Computed properties of TiRh7 (Fm-3m)

TiRh7 was derived from TiIr7 (Fm-3m) by replacing Ir by Rh.

Our DFT code relaxed the cell in r2SCAN, with our DFT code's soft PAW datasets, plane waves to 500 eV, Gaussian smearing of 0.1 eV. A copy was also relaxed with the hybrid HSE06 (our DFT code) and PBEsol (our DFT code).

Computing times, on virtual CPUs of a shared AMD EPYC server
Method | k-points | One run
r2SCAN (our DFT code) | 9×9×9 | 32 s on 1 CPU
PBEsol (our DFT code) | 9×9×9 | 17 s on 1 CPU
r2SCAN+rVV10 (VASP) | 9×9×9 | not given
MS-B86bl (VASP) | 9×9×9 | not given
HSE06 (our DFT code) | 7×7×7 | 58 s on 6 CPUs
One run is the wall time to compute the 8-atom cell from scratch, at fixed geometry with those k-points, plus any analysis of its bands, orbitals and charges, which differs between methods.

The resistivity is only the part that phonons cause in a perfect, ordered crystal, by the Boltzmann equation with harmonic phonons and no thermal expansion. In tests, half of 74 compounds measured 1.1 to 2 times r2SCAN's value, or 1.2 to 2.1 times PBEsol's, in part from their defects. A quarter measured more, carbides often several times as much, and a few about a third less than was computed. HSE06 tends to make a metal's bands too wide and its moments too large, so a GGA is often nearer to measurement. The density of states is a broadened average over interpolated bands, and can be 20% or more from the value at the Fermi level itself.

Formation energy (eV/atom): r2SCAN gives −0.356, HSE06 gives −0.398, PBEsol gives −0.340
Volume per atom (Å³): r2SCAN gives 13.81, HSE06 gives 13.60, PBEsol gives 13.59
Resistivity from phonons at 300 K (mean over directions), in μΩ cm: r2SCAN gives 8.33, PBEsol gives 7.93
Bulk modulus (GPa): HSE06 gives 279, PBEsol gives 279
Density of states at E_F (states/eV per atom): r2SCAN gives 0.84, HSE06 gives 0.82, PBEsol gives 0.85

It has no band gap in r2SCAN, and the states at the Fermi level are mainly Rh d. It has none in HSE06 either. The tight-binding model GFN1-xTB disagrees on the bulk modulus, giving 181 GPa.

At 0 K, r2SCAN finds no imaginary vibration in a supercell of 64 atoms.

{"space_group": "Fm-3m (No. 225)", "abc_angstrom": [7.617, 7.617, 7.617], "angles": [90, 90, 90], "sites": [["Ti", "4a", 0, 0, 0], ["Rh", "4b", 0, 0, 0.5], ["Rh", "24d", 0, 0.25, 0.25]]}